Crystal record: V3InGa2 (Pbcm)

The starting structure is that of HfGa (Pbcm), with Hf replaced by V, and the Ga on one of its sites replaced by In.

Method
VASP relaxed the atoms and the lattice in PBE, with PBE PAW potentials (V_pv, Ga_d, In_d), a 520 eV cutoff, Gaussian smearing of 0.1 eV and 3×3×5 k-points along the computed cell's own vectors. The spins are collinear and spin–orbit coupling is left out, so no moment has an orbital part. An atom's moment is the part within a sphere round it, so the atoms' moments needn't add up to the cell's. In a test, such moments on V to Ni lay typically 0.2 to 0.4 μB from measured ordered moments. In a test, a search of spin orders like the one below ended with antiparallel spins for three in four known antiferromagnets, and with parallel ones for seven in eight ferromagnets.

Computing times, on virtual CPUs of a shared Intel Xeon server
Method | k-points | Work | Runs | Total CPU time
PBE (VASP) | 3×3×5 | 1 cell of 24 atoms, relaxed | 6 | 14 h
A total includes any relaxation, mostly from another method's geometry, and further runs for band edges, spin states, other properties or references, whose cells and meshes can differ.

The PBE formation energy is against the pure elements, each relaxed by the same method, and has no fitted corrections. In a test on known compounds, such values lay typically 0.05 eV per atom from measured enthalpies, and over 0.18 in one case of ten.

Structure
The crystal is orthorhombic, Pbcm (No. 57), with a = 8.732 Å, b = 8.199 Å, c = 5.240 Å. These and the sites are of the conventional cell, and the computed one has 24 atoms.

Element | Site | Position | Spin moment in PBE (μB)
V | 4c | 0.1152, 3/4, 0 | 0.09
V | 4d | 0.6044, 0.0383, 1/4 | 1.11
V | 4d | 0.1824, 0.1269, 1/4 | −0.73
Ga | 4c | 0.4121, 1/4, 0 | −0.01
Ga | 4d | 0.6547, 0.3667, 1/4 | −0.01
In | 4d | 0.0920, 0.4509, 1/4 | 0.00

Results
Property | Method and value
Net spin moment of the 24-atom cell | PBE gives 2.11 μB
Formation energy | PBE gives 0.038 eV/atom
Volume | PBE gives 15.63 Å³ per atom

In PBE the state given has antiparallel spins that don't cancel, and no gap or one of under 0.1 eV. Its spins started with sizes of 2.5 μB on V. The crystal was first relaxed from a start with parallel spins, and two other patterns of signs were then tried at that geometry. The first state is the one given. The nearest other had antiparallel spins that cancel, and lay within 1 meV per atom of V of it, above or below. So small a difference leaves the true order open. The relaxation kept the symmetry of the atoms and their starting spins. Any distortions of under 0.02 Å were then averaged out.

As the formation energy is positive, the crystal is unstable against its elements in this method.